Monoclinic Mg2Ge2PBi2As from first principles

This crystal was modelled from Mg2Ge2PAs3 (C2) by replacing 66.7% of the As by Bi in an ordered pattern.

We optimised the atoms and lattice with plane-wave r2SCAN in our DFT code, keeping the symmetry. We then ran the hybrid HSE06 (our DFT code) on the result. For comparison we relaxed it with PBEsol (our DFT code).

Computing times, on virtual CPUs of a shared AMD EPYC server
Method | k-points | One run
r2SCAN (our DFT code) | 5×5×5 | 98 s on 1 CPU
r2SCAN (VASP) | 5×5×5 | not given
PBEsol (our DFT code) | 5×5×5 | 58 s on 1 CPU
LMBJ (VASP) | 5×5×5 | not given
MS2 (GPAW) | 5×5×5 | not given
HSE06 (our DFT code) | 3×3×3 | 60 s on 1 CPU
sX-LDA (VASP) | 3×3×3 | not given
One run is the wall time to compute the 8-atom cell from scratch, at fixed geometry with those k-points, plus any analysis of its bands, orbitals and charges, which differs between methods.

Spin-orbit coupling is left out of the properties listed below, though the crystal holds Bi. The formation energy's elemental references include orthorhombic P.

The crystal is monoclinic (C2). Its primitive cell in POSCAR format:
Mg2Ge2PBi2As
1.0
6.6119 -3.1641 0.1536
6.6119 3.1641 0.1536
-2.802 0 5.3101
Mg P Ge As Bi
2 1 2 1 2
Direct
0.093 0.0928 0.8373
0.9072 0.907 0.1627
0.7165 0.2835 0.5
0.6313 0.6027 0.3738
0.3973 0.3687 0.6262
0.2991 0.7009 0
0.5074 0.9907 0.7578
0.0093 0.4926 0.2422

Band gap (eV): r2SCAN gives 0.28, HSE06 gives 0.46
Formation energy (eV/atom): r2SCAN gives −0.124, PBEsol gives −0.042
Volume per atom (Å³): r2SCAN gives 28.11, PBEsol gives 27.80
Bulk modulus (GPa): PBEsol gives 44
Shear modulus (GPa): PBEsol gives 17

The r2SCAN gap is so narrow that the bands may be crossed or inverted. Local-orbital vdW-DF-cx in the program SIESTA disagrees on the band gap, giving 0.00 eV. Rev-vdW-DF2 in the program Quantum ESPRESSO disagrees on the band gap, giving 0.00 eV.

At 0 K, PBEsol finds no imaginary vibration at the zone centre. Its r2SCAN energy of mixing from Mg2Ge2PAs3 and Mg2Ge2PBi3 in the C2 structure is +33 meV/atom.